Relaxed structures: Sc2Zn

Films of Sc2Zn with (100) faces were cut to different thicknesses. Each has the bulk's composition, and bare surfaces. The in-plane lattice was held at the bulk's, and all atoms relaxed.

The (100) surface of Sc2Zn (I4/mmm), 4.9 Å film, relaxed in r2SCAN:
9
Lattice="11.5616 0 0 0 3.2907 0 0 0 16.2533" pbc="T T F"
Zn 5.781 1.645 6.46
Sc 1.743 1.645 6.596
Sc 9.819 1.645 6.596
Zn 0 0 8.127
Sc 4.089 0 8.127
Sc 7.472 0 8.127
Sc 1.743 1.645 9.658
Sc 9.819 1.645 9.658
Zn 5.781 1.645 9.793

The (100) surface of Sc2Zn (I4/mmm), 4.9 Å film, relaxed in PBEsol:
9
Lattice="11.4069 0 0 0 3.2532 0 0 0 16.2533" pbc="T T F"
Zn 5.703 1.627 6.465
Sc 1.749 1.627 6.617
Sc 9.658 1.627 6.617
Zn 0 0 8.127
Sc 4.024 0 8.127
Sc 7.383 0 8.127
Sc 1.749 1.627 9.636
Sc 9.658 1.627 9.636
Zn 5.703 1.627 9.788

The (100) surface of Sc2Zn (I4/mmm), 6.5 Å film, relaxed in r2SCAN:
12
Lattice="11.5616 0 0 0 3.2907 0 0 0 17.8799" pbc="T T F"
Sc 1.892 1.645 6.5
Sc 9.669 1.645 6.5
Zn 5.781 1.645 6.575
Zn 0 0 7.736
Sc 4.097 0 8.272
Sc 7.465 0 8.272
Sc 1.684 1.645 9.608
Sc 9.878 1.645 9.608
Zn 5.781 1.645 10.144
Zn 0 0 11.305
Sc 3.888 0 11.38
Sc 7.673 0 11.38

The (100) surface of Sc2Zn (I4/mmm), 6.5 Å film, relaxed in PBEsol:
12
Lattice="11.4069 0 0 0 3.2532 0 0 0 17.8799" pbc="T T F"
Sc 1.897 1.627 6.528
Sc 9.51 1.627 6.528
Zn 5.703 1.627 6.587
Zn 0 0 7.744
Sc 4.039 0 8.287
Sc 7.368 0 8.287
Sc 1.664 1.627 9.593
Sc 9.742 1.627 9.593
Zn 5.703 1.627 10.136
Zn 0 0 11.293
Sc 3.806 0 11.352
Sc 7.601 0 11.352

The (100) surface of Sc2Zn (I4/mmm), 8.1 Å film, relaxed in r2SCAN:
15
Lattice="11.5616 0 0 0 3.2907 0 0 0 19.5066" pbc="T T F"
Zn 5.781 1.645 6.439
Sc 1.718 1.645 6.626
Sc 9.843 1.645 6.626
Zn 0 0 8.099
Sc 4.097 0 8.117
Sc 7.465 0 8.117
Sc 1.813 1.645 9.753
Zn 5.781 1.645 9.753
Sc 9.748 1.645 9.753
Zn 0 0 11.408
Sc 4.097 0 11.39
Sc 7.465 0 11.39
Sc 1.718 1.645 12.881
Sc 9.843 1.645 12.881
Zn 5.781 1.645 13.067

The (100) surface of Sc2Zn (I4/mmm), 8.1 Å film, relaxed in PBEsol:
15
Lattice="11.4069 0 0 0 3.2532 0 0 0 19.5066" pbc="T T F"
Zn 5.703 1.627 6.438
Sc 1.681 1.627 6.688
Sc 9.726 1.627 6.688
Sc 4.043 0 8.121
Sc 7.364 0 8.121
Zn 0 0 8.214
Sc 1.856 1.627 9.753
Zn 5.703 1.627 9.753
Sc 9.551 1.627 9.753
Zn 0 0 11.293
Sc 4.043 0 11.386
Sc 7.364 0 11.386
Sc 1.681 1.627 12.818
Sc 9.726 1.627 12.818
Zn 5.703 1.627 13.069

The (100) surface of Sc2Zn (I4/mmm), 9.8 Å film, relaxed in r2SCAN:
18
Lattice="11.5616 0 0 0 3.2907 0 0 0 21.1332" pbc="T T F"
Zn 5.781 1.645 6.461
Sc 1.769 1.645 6.554
Sc 9.793 1.645 6.554
Zn 0 0 7.989
Sc 4.118 0 8.155
Sc 7.444 0 8.155
Sc 1.728 1.645 9.668
Sc 9.834 1.645 9.668
Zn 5.781 1.645 9.871
Zn 0 0 11.263
Sc 4.053 0 11.465
Sc 7.509 0 11.465
Sc 1.663 1.645 12.979
Sc 9.898 1.645 12.979
Zn 5.781 1.645 13.144
Sc 4.012 0 14.579
Sc 7.55 0 14.579
Zn 0 0 14.672

The (100) surface of Sc2Zn (I4/mmm), 9.8 Å film, relaxed in PBEsol:
18
Lattice="11.4069 0 0 0 3.2532 0 0 0 21.1332" pbc="T T F"
Zn 5.703 1.627 6.488
Sc 1.755 1.627 6.614
Sc 9.652 1.627 6.614
Zn 0 0 8.055
Sc 4.06 0 8.191
Sc 7.347 0 8.191
Sc 1.748 1.627 9.681
Sc 9.659 1.627 9.681
Zn 5.703 1.627 9.901
Zn 0 0 11.232
Sc 3.955 0 11.453
Sc 7.451 0 11.453
Sc 1.643 1.627 12.942
Sc 9.763 1.627 12.942
Zn 5.703 1.627 13.079
Sc 3.948 0 14.519
Sc 7.458 0 14.519
Zn 0 0 14.645
